Relaxed structures: CaRhSn

In CaRhSn, every Rh atom was replaced by Mn, Co, Ir or Pt. Each began in the structure of CaRhSn, and the atoms and the lattice relaxed within its symmetry.

CaRhSn (P4/nmm), relaxed in HSE12s:
{"group": "P4/nmm", "origin": 2, "cell": {"a": 4.429, "c": 7.087}, "sites": [["Ca", "2c", 0.25, 0.25, 0.311], ["Rh", "2a", 0.25, 0.75, 0], ["Sn", "2c", 0.25, 0.25, 0.795]]}

CaMnSn (P4/nmm), spin-polarized, not the ground state, relaxed in r2SCAN:
{"group": "P4/nmm", "origin": 2, "cell": {"a": 4.533, "c": 7.492}, "sites": [["Ca", "2c", 0.25, 0.25, 0.3301], ["Mn", "2a", 0.25, 0.75, 0], ["Sn", "2c", 0.25, 0.25, 0.7735]]}

CaMnSn (P4/nmm), spin-polarized, not the ground state, relaxed in HSE06:
{"group": "P4/nmm", "origin": 2, "cell": {"a": 4.577, "c": 7.578}, "sites": [["Ca", "2c", 0.25, 0.25, 0.3337], ["Mn", "2a", 0.25, 0.75, 0], ["Sn", "2c", 0.25, 0.25, 0.7694]]}

CaPtSn (P4/nmm), unstable to distortion according to a learned potential, relaxed in HSE12s:
{"group": "P4/nmm", "origin": 2, "cell": {"a": 4.628, "c": 6.886}, "sites": [["Ca", "2c", 0.25, 0.25, 0.3061], ["Pt", "2a", 0.25, 0.75, 0], ["Sn", "2c", 0.25, 0.25, 0.7928]]}

CaMnSn (P4/nmm), held on the lattice of CaRhSn, spin-polarized, relaxed in r2SCAN:
{"group": "P4/nmm", "origin": 2, "cell": {"a": 4.445, "c": 7.048}, "sites": [["Ca", "2c", 0.25, 0.25, 0.327], ["Mn", "2a", 0.25, 0.75, 0], ["Sn", "2c", 0.25, 0.25, 0.7718]]}

CaMnSn (P4/nmm), held on the lattice of CaRhSn, spin-polarized, relaxed in PBEsol:
{"group": "P4/nmm", "origin": 2, "cell": {"a": 4.395, "c": 7.018}, "sites": [["Ca", "2c", 0.25, 0.25, 0.3248], ["Mn", "2a", 0.25, 0.75, 0], ["Sn", "2c", 0.25, 0.25, 0.7828]]}

CaMnSn (P4/nmm), held on the lattice of CaRhSn, spin-polarized, relaxed in HSE06:
{"group": "P4/nmm", "origin": 2, "cell": {"a": 4.429, "c": 7.098}, "sites": [["Ca", "2c", 0.25, 0.25, 0.3324], ["Mn", "2a", 0.25, 0.75, 0], ["Sn", "2c", 0.25, 0.25, 0.7645]]}
